Relaxed structures: TaZn2Ga4

One point defect at a time was put into TaZn2Ga4: Ta vacancy; Ga interstitial. The perfect cell has 28 atoms. Its lattice was held, and the atoms relaxed.

TaZn2Ga4 (I4/mmm), relaxed in r2SCAN+D3(BJ)-ATM:
{"group": "I4/mmm", "cell": {"a": 5.514, "c": 7.607}, "sites": [["Ga", "8f", 0.25, 0.25, 0.25], ["Ta", "2a", 0, 0, 0], ["Zn", "4c", 0, 0.5, 0]]}

A neutral Ta vacancy in TaZn2Ga4 (I4/mmm), 28-atom cell, relaxed in r2SCAN:
{"group": "I4/mmm", "cell": {"a": 7.829, "c": 15.269}, "sites": [["Ga", "16n", 0, 0.2372, 0.1218], ["Ga", "16n", 0, 0.2578, 0.379], ["Ta", "2b", 0, 0, 0.5], ["Ta", "4d", 0, 0.5, 0.25], ["Zn", "8f", 0.25, 0.25, 0.25], ["Zn", "8h", 0.2381, 0.2381, 0]]}

A neutral Ta vacancy in TaZn2Ga4 (I4/mmm), 28-atom cell, relaxed in PBEsol:
{"group": "I4/mmm", "cell": {"a": 7.805, "c": 15.195}, "sites": [["Ga", "16n", 0, 0.2378, 0.1215], ["Ga", "16n", 0, 0.2572, 0.3785], ["Ta", "2b", 0, 0, 0.5], ["Ta", "4d", 0, 0.5, 0.25], ["Zn", "8f", 0.25, 0.25, 0.25], ["Zn", "8h", 0.2393, 0.2393, 0]]}

A neutral Ta vacancy in TaZn2Ga4 (I4/mmm), 28-atom cell, relaxed in r2SCAN+D3(BJ)-ATM:
{"group": "I4/mmm", "cell": {"a": 7.798, "c": 15.214}, "sites": [["Ga", "16n", 0, 0.2372, 0.1216], ["Ga", "16n", 0, 0.2579, 0.3791], ["Ta", "2b", 0, 0, 0.5], ["Ta", "4d", 0, 0.5, 0.25], ["Zn", "8f", 0.25, 0.25, 0.25], ["Zn", "8h", 0.238, 0.238, 0]]}

A neutral Ga interstitial in TaZn2Ga4 (I4/mmm), 28-atom cell, relaxed in r2SCAN:
{"group": "I4/mmm", "cell": {"a": 7.829, "c": 15.269}, "sites": [["Ga", "2a", 0, 0, 0], ["Ga", "16n", 0, 0.2516, 0.1291], ["Ga", "16n", 0, 0.2527, 0.3763], ["Ta", "4c", 0, 0.5, 0], ["Ta", "4e", 0, 0, 0.2581], ["Zn", "8f", 0.25, 0.25, 0.25], ["Zn", "8h", 0.2484, 0.2484, 0]]}

A neutral Ga interstitial in TaZn2Ga4 (I4/mmm), 28-atom cell, relaxed in PBEsol:
{"group": "I4/mmm", "cell": {"a": 7.805, "c": 15.195}, "sites": [["Ga", "2a", 0, 0, 0], ["Ga", "16n", 0, 0.2509, 0.3759], ["Ga", "16n", 0, 0.2552, 0.1298], ["Ta", "4c", 0, 0.5, 0], ["Ta", "4e", 0, 0, 0.2551], ["Zn", "8f", 0.25, 0.25, 0.25], ["Zn", "8h", 0.2491, 0.2491, 0.5]]}

A neutral Ga interstitial in TaZn2Ga4 (I4/mmm), 28-atom cell, relaxed in r2SCAN+D3(BJ)-ATM:
{"group": "I4/mmm", "cell": {"a": 7.798, "c": 15.214}, "sites": [["Ga", "2a", 0, 0, 0], ["Ga", "16n", 0, 0.2523, 0.1292], ["Ga", "16n", 0, 0.2524, 0.3761], ["Ta", "4c", 0, 0.5, 0], ["Ta", "4e", 0, 0, 0.2573], ["Zn", "8f", 0.25, 0.25, 0.25], ["Zn", "8h", 0.2492, 0.2492, 0]]}
